Relaxed structures: PtZn

Hydrostatic pressure was applied to PtZn. The atoms and the lattice relaxed at each pressure.

PtZn (P4/mmm), relaxed in PBEsol (VASP):
{"group": "P4/mmm", "cell": {"a": 2.838, "c": 3.474}, "sites": [["Pt", "1a", 0, 0, 0], ["Zn", "1d", 0.5, 0.5, 0.5]]}

PtZn (P4/mmm), relaxed in r2SCAN (GPAW):
{"group": "P4/mmm", "cell": {"a": 2.863, "c": 3.474}, "sites": [["Pt", "1a", 0, 0, 0], ["Zn", "1d", 0.5, 0.5, 0.5]]}

PtZn (P4/mmm), relaxed in optB88-vdW (CP2K):
{"group": "P4/mmm", "cell": {"a": 2.888, "c": 3.549}, "sites": [["Pt", "1a", 0, 0, 0], ["Zn", "1d", 0.5, 0.5, 0.5]]}

PtZn (P4/mmm), at 2.5 GPa, relaxed in PBEsol (VASP):
{"group": "P4/mmm", "cell": {"a": 2.828, "c": 3.456}, "sites": [["Pt", "1a", 0, 0, 0], ["Zn", "1d", 0.5, 0.5, 0.5]]}

PtZn (P4/mmm), at 2.5 GPa, relaxed in LDA (GPAW):
{"group": "P4/mmm", "cell": {"a": 2.804, "c": 3.402}, "sites": [["Pt", "1a", 0, 0, 0], ["Zn", "1d", 0.5, 0.5, 0.5]]}

PtZn (P4/mmm), at 2.5 GPa, relaxed in r2SCAN (GPAW):
{"group": "P4/mmm", "cell": {"a": 2.852, "c": 3.455}, "sites": [["Pt", "1a", 0, 0, 0], ["Zn", "1d", 0.5, 0.5, 0.5]]}

PtZn (P4/mmm), at 2.5 GPa, relaxed in optB88-vdW (CP2K):
{"group": "P4/mmm", "cell": {"a": 2.876, "c": 3.528}, "sites": [["Pt", "1a", 0, 0, 0], ["Zn", "1d", 0.5, 0.5, 0.5]]}

PtZn (P4/mmm), at 5 GPa, relaxed in PBEsol (VASP):
{"group": "P4/mmm", "cell": {"a": 2.819, "c": 3.439}, "sites": [["Pt", "1a", 0, 0, 0], ["Zn", "1d", 0.5, 0.5, 0.5]]}

PtZn (P4/mmm), at 5 GPa, relaxed in LDA (GPAW):
{"group": "P4/mmm", "cell": {"a": 2.796, "c": 3.386}, "sites": [["Pt", "1a", 0, 0, 0], ["Zn", "1d", 0.5, 0.5, 0.5]]}

PtZn (P4/mmm), at 5 GPa, relaxed in r2SCAN (GPAW):
{"group": "P4/mmm", "cell": {"a": 2.843, "c": 3.437}, "sites": [["Pt", "1a", 0, 0, 0], ["Zn", "1d", 0.5, 0.5, 0.5]]}

PtZn (P4/mmm), at 5 GPa, relaxed in optB88-vdW (CP2K):
{"group": "P4/mmm", "cell": {"a": 2.865, "c": 3.509}, "sites": [["Pt", "1a", 0, 0, 0], ["Zn", "1d", 0.5, 0.5, 0.5]]}

PtZn (P4/mmm), at 7.5 GPa, relaxed in PBEsol (VASP):
{"group": "P4/mmm", "cell": {"a": 2.811, "c": 3.422}, "sites": [["Pt", "1a", 0, 0, 0], ["Zn", "1d", 0.5, 0.5, 0.5]]}

PtZn (P4/mmm), at 7.5 GPa, relaxed in LDA (GPAW):
{"group": "P4/mmm", "cell": {"a": 2.788, "c": 3.372}, "sites": [["Pt", "1a", 0, 0, 0], ["Zn", "1d", 0.5, 0.5, 0.5]]}

PtZn (P4/mmm), at 7.5 GPa, relaxed in r2SCAN (GPAW):
{"group": "P4/mmm", "cell": {"a": 2.834, "c": 3.419}, "sites": [["Pt", "1a", 0, 0, 0], ["Zn", "1d", 0.5, 0.5, 0.5]]}

PtZn (P4/mmm), at 7.5 GPa, relaxed in optB88-vdW (CP2K):
{"group": "P4/mmm", "cell": {"a": 2.855, "c": 3.49}, "sites": [["Pt", "1a", 0, 0, 0], ["Zn", "1d", 0.5, 0.5, 0.5]]}
